Relaxed structures: Cu3TeS3Cl

In strained Cu3TeS3Cl, one Cl atom in 4 was replaced by O or Se. All runs used one cell of 32 atoms, in which the atoms and the lattice normal to the strained plane relaxed.

Cu3TeS3Cl (Cm), under +0.5% of biaxial strain in the (11-20) plane, relaxed in r2SCAN+rVV10:
{"group": "Cm", "cell": {"a": 8.15, "b": 7.183, "c": 5.531, "beta": 96.69}, "sites": [["Cl", "2a", 0.4304, 0, 0.5628], ["Cu", "2a", 0.2272, 0, 0.1996], ["Cu", "4b", 0.0169, 0.2109, 0.7751], ["S", "2a", 0.0289, 0, 0.4687], ["S", "4b", 0.2779, 0.2503, 0.9688], ["Te", "2a", 0.2513, 0.5, 0.2538]]}

O substituting for Cl in Cu3TeS3Cl (Cm), under +0.5% of biaxial strain in the (11-20) plane, 1 in 4, spin-polarized, relaxed in PBE:
32
Lattice="0.6441 -5.4931 -7.2972 -0.6441 5.4931 -7.2972 7.5062 5.4933 0" pbc="T T T"
Cu 3.624 1.616 -12.999
S 1.851 0.173 -12.752
Cu 2.351 -1.181 -10.968
S 3.515 2.84 -11.012
Cl 0.212 2.377 -10.873
Te 5.611 4.152 -10.897
Cu 3.857 1.294 -9.353
S 1.909 0.098 -9.125
S 5.891 0.146 -9.063
S 5.231 5.697 -9.068
Cu 7.908 1.245 -8.922
Cu 7.329 6.603 -8.732
Te 2.388 -1.492 -7.297
Cu 5.707 -1.29 -7.297
Cl 4.359 2.499 -7.297
S 7.692 2.846 -7.297
Te 1.497 4.051 -7.297
Cu 5.996 4.448 -7.297
O 3.607 7.978 -7.297
S 6.902 8.35 -7.297
Cu 7.329 6.603 -5.863
Cu 7.908 1.245 -5.672
S 1.909 0.098 -5.47
S 5.891 0.146 -5.531
S 5.231 5.697 -5.526
Cu 3.857 1.294 -5.242
Cl 0.212 2.377 -3.722
Te 5.611 4.152 -3.697
Cu 2.351 -1.181 -3.626
S 3.515 2.84 -3.582
S 1.851 0.173 -1.842
Cu 3.624 1.616 -1.595

Se substituting for Cl in Cu3TeS3Cl (Cm), under +0.5% of biaxial strain in the (11-20) plane, 1 in 4, relaxed in PBE:
32
Lattice="0.6441 -5.4931 -7.4372 -0.6441 5.4931 -7.4372 7.5062 5.4933 0" pbc="T T T"
S 1.787 0.144 -12.985
Cu 3.764 1.333 -12.82
Cu 2.313 -1.132 -11.16
Te 5.632 4.106 -11.169
Cl 0.24 2.386 -11.134
S 3.499 2.885 -11.128
Cu 3.816 1.279 -9.527
S 1.83 0.147 -9.318
S 5.887 0.181 -9.294
S 5.217 5.661 -9.286
Cu 7.887 1.275 -9.07
Cu 7.252 6.686 -8.948
Te 2.263 -1.422 -7.437
Cu 6.303 -1.13 -7.437
Cl 4.331 2.415 -7.437
S 7.593 2.86 -7.437
Te 1.569 4.128 -7.437
Cu 5.857 4.452 -7.437
Se 3.644 7.91 -7.437
S 6.921 8.392 -7.437
Cu 7.252 6.686 -5.926
Cu 7.887 1.275 -5.804
S 1.83 0.147 -5.557
S 5.887 0.181 -5.58
S 5.217 5.661 -5.589
Cu 3.816 1.279 -5.347
Cu 2.313 -1.132 -3.715
Cl 0.24 2.386 -3.741
S 3.499 2.885 -3.746
Te 5.632 4.106 -3.705
Cu 3.764 1.333 -2.054
S 1.787 0.144 -1.889

Se substituting for Cl in Cu3TeS3Cl (Cm), under +0.5% of biaxial strain in the (11-20) plane, 1 in 4, relaxed in r2SCAN+rVV10:
32
Lattice="0.6441 -5.4931 -7.1914 -0.6441 5.4931 -7.1914 7.5062 5.4933 0" pbc="T T T"
S 1.772 0.154 -12.571
Cu 3.764 1.295 -12.361
Cu 2.347 -1.122 -10.786
Cl 0.293 2.394 -10.767
S 3.501 2.919 -10.762
Te 5.643 4.085 -10.809
Cu 3.807 1.253 -9.241
S 1.808 0.162 -8.985
S 5.879 0.193 -8.998
S 5.209 5.672 -8.998
Cu 7.877 1.26 -8.748
Cu 7.233 6.701 -8.657
Te 2.23 -1.434 -7.191
Cu 6.28 -1.15 -7.191
Cl 4.365 2.407 -7.191
S 7.57 2.903 -7.191
Te 1.571 4.106 -7.191
Cu 5.827 4.435 -7.191
Se 3.701 7.873 -7.191
S 6.914 8.435 -7.191
Cu 7.233 6.701 -5.725
Cu 7.877 1.26 -5.634
S 1.808 0.162 -5.397
S 5.879 0.193 -5.385
S 5.209 5.672 -5.385
Cu 3.807 1.253 -5.142
Cu 2.347 -1.122 -3.597
Cl 0.293 2.394 -3.616
S 3.501 2.919 -3.621
Te 5.643 4.085 -3.573
Cu 3.764 1.295 -2.022
S 1.772 0.154 -1.812
